Relaxed structures: Sc2Si2O7

In Sc2Si2O7, one Sc atom in 8 was replaced by Cd, Sn or La. All runs used one cell of 44 atoms, in which the atoms and the lattice relaxed.

Cd substituting for Sc in Sc2Si2O7 (Fd-3m), 1 in 8, spin-polarized, relaxed in r2SCAN (VASP):
{"group": "P2/m", "cell": {"a": 6.585, "b": 6.618, "c": 9.344, "beta": 90.47}, "sites": [["Cd", "1d", 0.5, 0, 0], ["O", "2m", 0.2348, 0, 0.8665], ["O", "2m", 0.2397, 0, 0.1827], ["O", "2m", 0.2509, 0, 0.5715], ["O", "2n", 0.247, 0.5, 0.3271], ["O", "2n", 0.2501, 0.5, 0.9267], ["O", "2n", 0.2513, 0.5, 0.6248], ["O", "4o", 0.0491, 0.1994, 0.3757], ["O", "4o", 0.0525, 0.3036, 0.125], ["O", "4o", 0.4476, 0.3099, 0.13], ["O", "4o", 0.4478, 0.1985, 0.3754], ["Sc", "1a", 0, 0, 0], ["Sc", "1f", 0, 0.5, 0.5], ["Sc", "1h", 0.5, 0.5, 0.5], ["Sc", "4o", 0.2521, 0.2493, 0.7495], ["Si", "1b", 0, 0.5, 0], ["Si", "1c", 0, 0, 0.5], ["Si", "1e", 0.5, 0.5, 0], ["Si", "1g", 0.5, 0, 0.5], ["Si", "4o", 0.2477, 0.2511, 0.2516]]}

Cd substituting for Sc in Sc2Si2O7 (Fd-3m), 1 in 8, spin-polarized, relaxed in PBEsol (VASP):
{"group": "P2/m", "cell": {"a": 6.58, "b": 6.614, "c": 9.335, "beta": 90.47}, "sites": [["Cd", "1d", 0.5, 0, 0], ["O", "2m", 0.2342, 0, 0.8661], ["O", "2m", 0.2388, 0, 0.182], ["O", "2m", 0.2509, 0, 0.5724], ["O", "2n", 0.247, 0.5, 0.3281], ["O", "2n", 0.2499, 0.5, 0.9258], ["O", "2n", 0.2514, 0.5, 0.6248], ["O", "4o", 0.0483, 0.2005, 0.3758], ["O", "4o", 0.0515, 0.3028, 0.125], ["O", "4o", 0.4487, 0.3092, 0.1304], ["O", "4o", 0.4488, 0.1994, 0.3755], ["Sc", "1a", 0, 0, 0], ["Sc", "1f", 0, 0.5, 0.5], ["Sc", "1h", 0.5, 0.5, 0.5], ["Sc", "4o", 0.2532, 0.2499, 0.7501], ["Si", "1b", 0, 0.5, 0], ["Si", "1c", 0, 0, 0.5], ["Si", "1e", 0.5, 0.5, 0], ["Si", "1g", 0.5, 0, 0.5], ["Si", "4o", 0.2478, 0.251, 0.2514]]}

Sn substituting for Sc in Sc2Si2O7 (Fd-3m), 1 in 8, relaxed in r2SCAN (VASP):
{"group": "P2/m", "cell": {"a": 6.6, "b": 6.607, "c": 9.337, "beta": 90.18}, "sites": [["O", "2m", 0.242, 0, 0.8702], ["O", "2m", 0.2427, 0, 0.1795], ["O", "2m", 0.25, 0, 0.5727], ["O", "2n", 0.2484, 0.5, 0.3254], ["O", "2n", 0.2498, 0.5, 0.9264], ["O", "2n", 0.2501, 0.5, 0.6236], ["O", "4o", 0.0504, 0.1995, 0.3757], ["O", "4o", 0.0519, 0.3026, 0.1252], ["O", "4o", 0.4482, 0.1985, 0.3752], ["O", "4o", 0.4485, 0.306, 0.1277], ["Sc", "1a", 0, 0, 0], ["Sc", "1f", 0, 0.5, 0.5], ["Sc", "1h", 0.5, 0.5, 0.5], ["Sc", "4o", 0.2471, 0.2512, 0.7482], ["Si", "1b", 0, 0.5, 0], ["Si", "1c", 0, 0, 0.5], ["Si", "1e", 0.5, 0.5, 0], ["Si", "1g", 0.5, 0, 0.5], ["Si", "4o", 0.2485, 0.2511, 0.2515], ["Sn", "1d", 0.5, 0, 0]]}

Sn substituting for Sc in Sc2Si2O7 (Fd-3m), 1 in 8, relaxed in PBEsol (VASP):
{"group": "P2/m", "cell": {"a": 6.595, "b": 6.603, "c": 9.331, "beta": 90.19}, "sites": [["O", "2m", 0.2407, 0, 0.8694], ["O", "2m", 0.2417, 0, 0.1789], ["O", "2m", 0.25, 0, 0.5735], ["O", "2n", 0.2483, 0.5, 0.3266], ["O", "2n", 0.2498, 0.5, 0.9254], ["O", "2n", 0.2502, 0.5, 0.6235], ["O", "4o", 0.0493, 0.2005, 0.3757], ["O", "4o", 0.051, 0.3018, 0.1253], ["O", "4o", 0.4491, 0.1994, 0.3752], ["O", "4o", 0.4494, 0.3056, 0.1281], ["Sc", "1a", 0, 0, 0], ["Sc", "1f", 0, 0.5, 0.5], ["Sc", "1h", 0.5, 0.5, 0.5], ["Sc", "4o", 0.2467, 0.2514, 0.748], ["Si", "1b", 0, 0.5, 0], ["Si", "1c", 0, 0, 0.5], ["Si", "1e", 0.5, 0.5, 0], ["Si", "1g", 0.5, 0, 0.5], ["Si", "4o", 0.2484, 0.2512, 0.2516], ["Sn", "1d", 0.5, 0, 0]]}

La substituting for Sc in Sc2Si2O7 (Fd-3m), 1 in 8, relaxed in r2SCAN (VASP):
44
Lattice="-4.6827 -4.6827 0.03 -4.7182 4.7182 0 0.03 0.03 -9.4023" pbc="T T T"
O -4.678 -2.803 -9.355
O -4.679 0.043 -9.377
O -1.863 0.04 -9.393
O -4.69 2.864 -9.394
O -7.018 2.393 -8.854
Si -3.491 -3.477 -8.207
Sc -5.712 -1.256 -8.207
Si -1.152 -1.133 -8.222
Sc -3.497 1.211 -8.222
O -9.362 0.049 -7.56
O -4.166 -2.291 -7.059
O -2.325 -0.423 -7.051
O -5.149 2.405 -7.051
O -7.012 -2.29 -7.037
O -7.058 0.557 -7.022
O -4.675 0.052 -6.601
Sc -8.233 -1.018 -6.047
Si -3.509 -1.125 -5.884
Si -5.843 1.215 -5.892
Sc -1.35 1.182 -5.777
O -2.267 -2.265 -5.231
O -0.124 -0.116 -4.864
O -4.725 -1.795 -4.744
O -6.516 -0.005 -4.742
O -2.868 0.051 -4.716
O -4.71 1.859 -4.672
O -2.327 2.345 -4.199
La -3.501 -3.497 -3.506
Si -5.862 -1.137 -3.506
Si -3.515 1.199 -3.521
Sc -5.717 3.401 -3.521
O -4.661 0.012 -2.843
O -4.174 2.394 -2.37
O -5.204 -2.273 -2.268
O -6.993 -0.483 -2.271
O -2.366 0.552 -2.326
O -2.2 -2.192 -2.179
O -0.051 -0.048 -1.811
Sc -3.497 -0.966 -1.265
Si -1.19 1.193 -1.158
Si -3.531 3.528 -1.151
Sc -5.98 1.235 -0.965
O -2.368 2.359 -0.442
O -7.555 0.06 0.01

La substituting for Sc in Sc2Si2O7 (Fd-3m), 1 in 8, relaxed in PBEsol (VASP):
44
Lattice="-4.6786 -4.6786 0.0307 -4.7141 4.7141 0 0.0307 0.0307 -9.3939" pbc="T T T"
O -4.674 0.044 -9.369
O -1.87 0.04 -9.385
O -4.687 2.853 -9.386
O -4.676 -2.794 -9.342
O -7.009 2.389 -8.852
Si -3.487 -3.474 -8.199
Sc -5.699 -1.262 -8.199
Si -1.15 -1.132 -8.215
Sc -3.492 1.21 -8.215
O -9.35 0.048 -7.547
O -4.167 -2.285 -7.057
O -7.004 -2.287 -7.03
O -2.322 -0.412 -7.044
O -7.056 0.551 -7.012
O -5.136 2.404 -7.043
O -4.671 0.053 -6.604
Sc -8.227 -1.01 -6.049
Si -3.506 -1.124 -5.879
Si -5.839 1.214 -5.885
Sc -1.357 1.181 -5.765
O -2.264 -2.261 -5.217
O -0.123 -0.115 -4.859
O -4.722 -1.803 -4.741
O -6.519 -0.007 -4.738
O -2.859 0.054 -4.714
O -4.708 1.863 -4.664
O -2.321 2.339 -4.201
La -3.498 -3.494 -3.502
Si -5.855 -1.136 -3.502
Si -3.512 1.199 -3.518
Sc -5.705 3.392 -3.518
O -4.652 0.008 -2.835
O -4.176 2.395 -2.371
O -5.189 -2.27 -2.264
O -6.985 -0.473 -2.267
O -2.367 0.546 -2.321
O -2.198 -2.19 -2.177
O -0.052 -0.049 -1.819
Sc -3.494 -0.956 -1.271
Si -1.189 1.193 -1.157
Si -3.527 3.526 -1.151
Sc -5.982 1.235 -0.956
O -2.366 2.358 -0.432
O -7.542 0.065 0.007
